Crystal record: Mn2CuAl (Pmmm)

The starting structure is that of TiAl (P4/mmm), with half of the Al replaced by Cu and Ti replaced by Mn in one ordered arrangement.

The geometry is from PBEsol (Quantum ESPRESSO, 45 Ry cutoff) under symmetry constraints. Single-point runs followed with r2SCAN (VASP). Values from the machine-learned potential MACE-MPA-0 follow a separate relaxation.

Computing times, on virtual CPUs of a shared server
Method | k-points | One run
PBEsol (Quantum ESPRESSO) | 13×10×7 | 98 s on 6 CPUs
r2SCAN (VASP) | 13×10×7 | not given
MACE-MPA-0 | n/a | under 1 s on 1 CPU
One run is the wall time to compute the 4-atom cell from scratch, at fixed geometry with those k-points, plus any analysis of its bands, orbitals and charges, which differs between methods.

The formation energy's elemental references include antiferromagnetic fcc Mn. The Fermi velocity is from interpolated bands, which at times puts it 10 to 20% too low. The density of states is a broadened average over interpolated bands, and can be 20% or more from the value at the Fermi level itself. Bulk Mn2CuAl was computed with parallel spins. At its relaxed geometry under PBEsol, the lower of two antiparallel starts ends about 35 meV per magnetic atom higher, and no other order was tried. The k-mesh alone can make changes of about 3% in the density of states, so its trend here is hardly resolved.

The crystal is orthorhombic, Pmmm (No. 47), with a = 2.679 Å, b = 3.547 Å, c = 5.215 Å. Its sites are Al 1c (0, 0, 1/2); Mn 2t (1/2, 1/2, 0.245); Cu 1a (0, 0, 0).

At 0 K, MACE-MPA-0 finds no imaginary vibration in a supercell of 64 atoms.

Property | Method and value
Formation energy (eV/atom) | PBEsol gives 0.010, MACE-MPA-0 gives −0.072
Spin moment per atom (μB) | PBEsol gives 1.36, r2SCAN gives 1.61
Volume per atom (Å³) | PBEsol gives 12.39, MACE-MPA-0 gives 13.03
Bulk modulus (GPa) | MACE-MPA-0 gives 129
Density of states at E_F (states/eV per atom) | PBEsol gives 0.80, r2SCAN gives 0.61
Mean Fermi velocity (10⁵ m/s) | PBEsol gives 3.1, r2SCAN gives 3.7

It has no band gap in PBEsol, and the states at the Fermi level are mainly Mn d.